Relaxed structures: Co4NiSi10

One point defect at a time was put into Co4NiSi10: Si vacancy (site 3 of 5); Si interstitial. The perfect cell has 45 atoms. Its lattice was held, and the atoms relaxed.

A neutral Si vacancy (site 3 of 5) in Co4NiSi10 (C2/m), 45-atom cell, relaxed in PBE:
44
Lattice="6.2978 -5.695 0.0024 6.2978 5.695 0.0024 -4.5771 0 8.0846" pbc="T T T"
Si 2.248 -1.898 0.408
Si 8.593 0.029 0.422
Si 2.296 1.87 0.419
Si 6.917 -1.898 1.201
Si 0.555 -0.007 1.243
Si 6.853 1.905 1.245
Co 9.235 -1.898 1.499
Co 2.834 -0.032 1.617
Co 9.132 1.93 1.62
Si 5.118 -3.789 2.044
Si 5.118 -0.007 2.044
Si 5.155 3.797 2.114
Si 9.746 0.001 2.809
Si 3.449 1.898 2.807
Si 3.445 -1.898 2.868
Co 5.781 -1.898 3.184
Co -0.565 0.038 3.268
Co 5.733 1.861 3.27
Si 8.081 -1.898 3.56
Si 1.723 -0.001 3.652
Si 8.021 1.899 3.654
Si -0.021 -1.898 4.46
Si 6.319 -0.033 4.472
Si 0.021 1.932 4.47
Co 8.631 -0.009 4.832
Co 2.333 1.908 4.83
Co 2.269 -1.898 4.878
Si 4.597 -1.898 5.198
Si -1.686 0.05 5.289
Si 4.611 1.848 5.292
Si 2.889 -3.799 6.045
Si 2.889 0.003 6.045
Si 2.854 3.797 6.053
Co -1.178 -1.898 6.496
Co 5.17 -0.083 6.524
Co -1.128 1.981 6.522
Si 7.453 0.007 6.82
Si 1.156 1.892 6.818
Si 1.112 -1.898 6.858
Si -0.606 0.021 7.681
Si 5.692 1.878 7.684
Ni 1.705 -3.803 8.082
Ni 1.705 0.006 8.082
Ni 1.592 3.797 8.086

A neutral Si vacancy (site 3 of 5) in Co4NiSi10 (C2/m), 45-atom cell, relaxed in r2SCAN:
44
Lattice="6.2435 -5.6447 0.0018 6.2435 5.6447 0.0018 -4.5384 0 8.0185" pbc="T T T"
Si 2.229 -1.882 0.403
Si 8.516 0.03 0.418
Si 2.272 1.851 0.417
Si 6.853 -1.882 1.192
Si 0.548 -0.007 1.232
Si 6.792 1.888 1.234
Co 9.153 -1.882 1.484
Co 2.807 -0.031 1.602
Co 9.051 1.912 1.604
Si 5.073 -3.757 2.026
Si 5.073 -0.006 2.026
Si 5.11 3.763 2.097
Si 3.413 -1.882 2.84
Si 9.662 0.001 2.786
Si 3.418 1.88 2.784
Co 5.726 -1.882 3.157
Co -0.561 0.036 3.24
Co 5.682 1.846 3.242
Si 8.01 -1.882 3.532
Si 1.707 -0.001 3.62
Si 7.951 1.883 3.622
Si -0.02 -1.882 4.424
Si 6.265 -0.033 4.434
Si 0.022 1.915 4.432
Co 2.251 -1.882 4.835
Co 8.557 -0.006 4.794
Co 2.313 1.888 4.792
Si 4.556 -1.882 5.151
Si -1.671 0.053 5.248
Si 4.572 1.829 5.249
Si 2.865 -3.763 5.996
Si 2.865 0 5.996
Si 2.832 3.763 6
Co -1.166 -1.882 6.443
Co 5.128 -0.088 6.474
Co -1.115 1.97 6.473
Si 1.105 -1.882 6.8
Si 7.392 0.009 6.764
Si 1.149 1.872 6.762
Si -0.601 0.021 7.619
Si 5.642 1.861 7.621
Ni 1.689 -3.768 8.015
Ni 1.689 0.005 8.015
Ni 1.581 3.763 8.017

A neutral Si interstitial in Co4NiSi10 (C2/m), 45-atom cell, relaxed in PBE:
46
Lattice="6.2978 -5.695 0.0024 6.2978 5.695 0.0024 -4.5771 0 8.0846" pbc="T T T"
Ni 6.345 -3.749 0.069
Ni 6.345 -0.047 0.069
Si 6.357 3.797 0.145
Si 2.437 -1.898 0.469
Si 8.639 0.009 0.457
Si 2.341 1.889 0.455
Si 6.898 -1.898 1.31
Si 0.619 0.105 1.34
Si 6.917 1.793 1.343
Co 9.159 -1.898 1.68
Co 2.869 0.01 1.656
Co 9.166 1.889 1.658
Si 5.126 -3.786 2.085
Si 5.126 -0.01 2.085
Si 5.075 3.797 2.187
Si 3.429 -1.898 2.882
Si 9.726 0.011 2.899
Si 3.428 1.887 2.896
Co 5.721 -1.898 3.249
Co -0.571 -0.005 3.253
Co 5.727 1.904 3.256
Si 8.015 -1.898 3.65
Si 1.734 -0.004 3.699
Si 8.032 1.902 3.702
Si 6.298 0.015 4.42
Si 0 1.883 4.417
Si 0.027 -1.898 4.48
Co 2.297 -1.898 4.893
Co 8.592 -0.017 4.926
Co 2.294 1.916 4.924
Si 4.567 -1.898 5.227
Si -1.665 0.024 5.28
Si 4.633 1.874 5.282
Si 3.12 3.797 5.928
Si 2.935 -3.773 6.072
Si 2.935 -0.024 6.072
Ni 0.858 3.797 6.217
Co -1.073 -1.898 6.526
Co 5.207 -0.023 6.495
Co -1.091 1.922 6.493
Si 1.181 -1.898 6.877
Si 7.442 0.27 6.854
Si 1.144 1.628 6.852
Si -0.573 -0.002 7.733
Si 5.725 1.9 7.736
Si 5.487 -1.898 7.773

A neutral Si interstitial in Co4NiSi10 (C2/m), 45-atom cell, relaxed in r2SCAN:
46
Lattice="6.2435 -5.6447 0.0018 6.2435 5.6447 0.0018 -4.5384 0 8.0185" pbc="T T T"
Ni 6.288 -3.723 0.068
Ni 6.288 -0.04 0.068
Si 6.297 3.763 0.126
Si 2.417 -1.882 0.466
Si 8.564 0.01 0.454
Si 2.32 1.871 0.452
Si 6.838 -1.882 1.297
Si 0.615 0.1 1.332
Si 6.859 1.781 1.334
Co 2.844 0.007 1.642
Co 9.087 1.874 1.644
Co 9.083 -1.882 1.663
Si 5.084 -3.752 2.069
Si 5.084 -0.011 2.069
Si 5.035 3.763 2.169
Si 3.403 -1.882 2.862
Si 9.643 0.012 2.873
Si 3.399 1.87 2.871
Co 5.676 -1.882 3.225
Co -0.565 -0.006 3.227
Co 5.679 1.887 3.229
Si 7.949 -1.882 3.618
Si 1.72 -0.005 3.668
Si 7.964 1.887 3.67
Si 0.028 -1.882 4.447
Si 6.244 0.016 4.388
Si 0 1.866 4.386
Co 2.279 -1.882 4.856
Co 8.519 -0.015 4.883
Co 2.276 1.897 4.882
Si 4.53 -1.882 5.188
Si -1.652 0.023 5.237
Si 4.592 1.858 5.239
Si 3.087 3.763 5.878
Si 2.908 -3.741 6.023
Si 2.908 -0.022 6.023
Ni 0.841 3.763 6.151
Co 5.159 -0.02 6.445
Co -1.084 1.902 6.443
Co -1.069 -1.882 6.473
Si 1.169 -1.882 6.823
Si 7.375 0.264 6.792
Si 1.131 1.617 6.79
Si 5.44 -1.882 7.706
Si -0.569 -0.003 7.671
Si 5.675 1.885 7.673
